Relaxed structures: Rb2Li2TeSe3

In Rb2Li2TeSe3 at 0.5 GPa, every Rb atom was replaced by K or Cs. Each began in the structure of Rb2Li2TeSe3, and the atoms and the lattice relaxed at 0.5 GPa within its symmetry.

Cs2Li2TeSe3 (P3m1), at 0.5 GPa, relaxed in PBE (VASP) (doubtful):
{"group": "P3m1", "cell": {"a": 5.282, "c": 11.781}, "sites": [["Cs", "1a", 0, 0, 0.9989], ["Cs", "1b", "1/3", "2/3", 0.281], ["Li", "1a", 0, 0, 0.499], ["Li", "1c", "2/3", "1/3", 0.7024], ["Se", "1b", "1/3", "2/3", 0.8338], ["Se", "1c", "2/3", "1/3", 0.1804], ["Se", "1c", "2/3", "1/3", 0.3912], ["Te", "1b", "1/3", "2/3", 0.6133]]}
